BaCr3O4 (Cmmm)

This crystal was modelled from BaCu3O4 (Cmmm) by replacing Cu by Mn, then replacing Mn by Cr.

We optimised the atoms and lattice with plane-wave r2SCAN in VASP, keeping the symmetry. For comparison we relaxed it with PBEsol (VASP) and the machine-learned potential PET-OMat-S.

Computing times, on virtual CPUs of a shared Intel Xeon server
Method | k-points | One run
r2SCAN (VASP) | 8×8×11 | not given
PBEsol (VASP) | 8×8×11 | not given
HSE06 (VASP) | 5×5×6 | not given
PET-OMat-S | n/a | under 1 s on 1 CPU
PBEsol+DMFT (w2dynamics) | 8×6×6 | 11 min on 8 CPUs
One run is the wall time to compute the 8-atom cell from scratch, at fixed geometry with those k-points, plus any analysis of its bands, orbitals and charges, which differs between methods. DMFT's k-points and times are for primitive cells, which can have fewer atoms, and one run covers its bands and all the iterations of its loop.

r2SCAN tends to overstate a metal's moments. r2SCAN often misses the gap of magnetic compounds like this one. The density of states is a broadened average over interpolated bands, and can be 20% or more from the value at the Fermi level itself. Bulk BaCr3O4 was computed with parallel spins. At its relaxed geometry under PBEsol, one antiparallel start ends about 235 meV per magnetic atom lower, so the moment, gap and stability given are not the ground state's.

Formation energy (eV/atom): r2SCAN gives −2.086, PBEsol gives −1.662
Spin moment per atom (μB): r2SCAN gives 1.49, PBEsol gives 1.34
Volume per atom (Å³): r2SCAN gives 15.91, PBEsol gives 15.25, PET-OMat-S gives 16.59
Density of states at E_F (states/eV per atom): r2SCAN gives 0.25, PBEsol gives 0.71

It has no band gap in r2SCAN, and the states at the Fermi level are mainly Cr d and O p. Dynamical mean-field theory (PBEsol+DMFT in w2dynamics; U = 5.7 eV and J = 0.7 eV on Cr d; a static U of 8 eV on O p) describes the paramagnet at 600 K. Such results depend on U and J, and a gap is typically 0.6 eV off. The paramagnet is an insulator, whose states are 69% Cr d just below the gap and 74% just above. It has a gap of about 2.3 eV and unscreened d moments of up to 3.8 μB.

At 0 K, PET-OMat-S finds it unstable against strain.

{"space_group": "Cmmm (No. 65)", "abc_angstrom": [5.726, 11.382, 3.907], "angles": [90, 90, 90], "sites": [["O", "8q", 0.259, 0.1273, 0.5], ["Cr", "2c", 0, 0.5, 0.5], ["Cr", "4j", 0, 0.2465, 0.5], ["Ba", "2a", 0, 0, 0]]}